Relaxed structures: VS2O8

One point defect at a time was put into VS2O8: O vacancy (site 3 of 8); Li interstitial. The perfect cell has 33 atoms. Its lattice was held, and the atoms relaxed.

VS2O8 (R3), spin-polarized, relaxed in PBE:
{"group": "R3", "cell": {"a": 8.416, "c": 22.1}, "sites": [["O", "9b", 0.0032, 0.1817, 0.4115], ["O", "9b", 0.0336, 0.8295, 0.5973], ["O", "9b", 0.0595, 0.8484, 0.9056], ["O", "9b", 0.0768, 0.837, 0.1997], ["O", "9b", 0.148, 0.687, 0.9737], ["O", "9b", 0.1732, 0.4205, 0.7503], ["O", "9b", 0.1829, 0.4645, 0.3604], ["O", "9b", 0.185, 0.4512, 0.4705], ["S", "9b", 0.0039, 0.7112, 0.2492], ["S", "9b", 0.0598, 0.381, 0.4154], ["V", "3a", 0, 0, 0.3544], ["V", "3a", 0, 0, 0.645], ["V", "3a", 0, 0, 0.8523]]}

A neutral O vacancy (site 3 of 8) in VS2O8 (R3), 33-atom cell, spin-polarized, relaxed in PBE:
32
Lattice="4.2079 7.2883 0 -4.2079 7.2883 0 0 -4.8588 7.3668" pbc="T T T"
O -0.588 8.19 0.542
O 3.295 8.231 0.546
V -0.004 4.857 0.676
O -1.248 10.707 0.723
O 1.411 9.802 0.982
S 2.589 9.031 1.515
O -0.481 3.645 1.617
O 1.723 5.202 1.686
S 2.974 4.408 1.878
S -1.071 7.714 1.897
O -0.68 6.285 1.967
O -0.042 12.482 1.971
O -2.44 8.022 2.144
O -0.13 8.434 2.936
O 2.746 3.539 3.141
V -0.286 9.785 4.235
O 0.208 1.91 4.348
O -2.817 6.169 4.328
O 2.445 6.808 4.614
O -3.728 3.964 4.98
O 2.553 1.877 5.234
S -2.923 5.254 5.419
O 0.999 8.646 5.414
S 1.022 2.192 5.489
O -1.572 4.619 5.737
S 1.723 7.382 5.712
O 1.044 3.648 5.872
O 0.583 6.356 6.113
O 0.606 -1.556 6.634
O 0.786 1.357 6.685
V -0.083 4.888 6.924
O -1.73 0.296 6.981

A neutral Li interstitial in VS2O8 (R3), 33-atom cell, spin-polarized, relaxed in PBE:
{"group": "R3", "cell": {"a": 8.416, "c": 22.1}, "sites": [["Li", "3a", 0, 0, 0.1392], ["O", "9b", 0.0017, 0.1816, 0.4066], ["O", "9b", 0.0235, 0.8231, 0.5895], ["O", "9b", 0.0657, 0.8505, 0.9006], ["O", "9b", 0.068, 0.8428, 0.1956], ["O", "9b", 0.1466, 0.6864, 0.9702], ["O", "9b", 0.1561, 0.4698, 0.3545], ["O", "9b", 0.1721, 0.4321, 0.7539], ["O", "9b", 0.1913, 0.4514, 0.4637], ["S", "9b", 0.002, 0.713, 0.2448], ["S", "9b", 0.0551, 0.379, 0.4121], ["V", "3a", 0, 0, 0.3499], ["V", "3a", 0, 0, 0.6401], ["V", "3a", 0, 0, 0.8479]]}
